Relaxed structures: ZrSn2S4Se2

One point defect at a time was put into ZrSn2S4Se2: S-on-Se antisite (next to 3 Sn); Sn interstitial. The perfect cell has 36 atoms. Its lattice was held, and the atoms relaxed.

A neutral S-on-Se antisite (next to 3 Sn) in ZrSn2S4Se2 (P3m1), 36-atom cell, relaxed in PBE+D3(BJ) (GPAW):
{"group": "P3m1", "cell": {"a": 7.398, "c": 17.522}, "sites": [["S", "1a", 0, 0, 0.2558], ["S", "1a", 0, 0, 0.5835], ["S", "1a", 0, 0, 0.9112], ["S", "1b", "1/3", "2/3", 0.423], ["S", "1b", "1/3", "2/3", 0.7505], ["S", "3d", 0, 0.5, 0.5835], ["S", "3d", 0.3329, 0.1665, 0.4236], ["S", "3d", 0.3334, 0.1667, 0.7505], ["S", "3d", 0.5003, 0.0005, 0.9115], ["Se", "1b", "1/3", "2/3", 0.0844], ["Se", "3d", 0.3324, 0.1662, 0.0848], ["Se", "3d", 0.5006, 0.0012, 0.2467], ["Sn", "1c", "2/3", "1/3", 0.3402], ["Sn", "1c", "2/3", "1/3", 0.6669], ["Sn", "3d", 0.1659, 0.3317, 0.3393], ["Sn", "3d", 0.1667, 0.3333, 0.6669], ["Zr", "1c", "2/3", "1/3", 0.9916], ["Zr", "3d", 0.1667, 0.3333, 0.9908]]}

A neutral Sn interstitial in ZrSn2S4Se2 (P3m1), 36-atom cell, spin-polarized, relaxed in PBE+D3(BJ) (GPAW):
{"group": "P3m1", "cell": {"a": 7.398, "c": 17.522}, "sites": [["S", "1b", "1/3", "2/3", 0.584], ["S", "1b", "1/3", "2/3", 0.8971], ["S", "1c", "2/3", "1/3", 0.4402], ["S", "1c", "2/3", "1/3", 0.75], ["S", "3d", 0.1655, 0.3311, 0.4415], ["S", "3d", 0.1666, 0.3332, 0.75], ["S", "3d", 0.3331, 0.1666, 0.8936], ["S", "3d", 0.3335, 0.1668, 0.5841], ["Se", "1b", "1/3", "2/3", 0.2625], ["Se", "1c", "2/3", "1/3", 0.0703], ["Se", "3d", 0.1717, 0.3434, 0.0685], ["Se", "3d", 0.3516, 0.1758, 0.2609], ["Sn", "1a", 0, 0, 0.1667], ["Sn", "1a", 0, 0, 0.3588], ["Sn", "1a", 0, 0, 0.6671], ["Sn", "3d", 0.0001, 0.5, 0.6673], ["Sn", "3d", 0.0062, 0.5031, 0.3595], ["Zr", "1a", 0, 0, 0.9708], ["Zr", "3d", 0.5033, 0.0066, 0.9741]]}
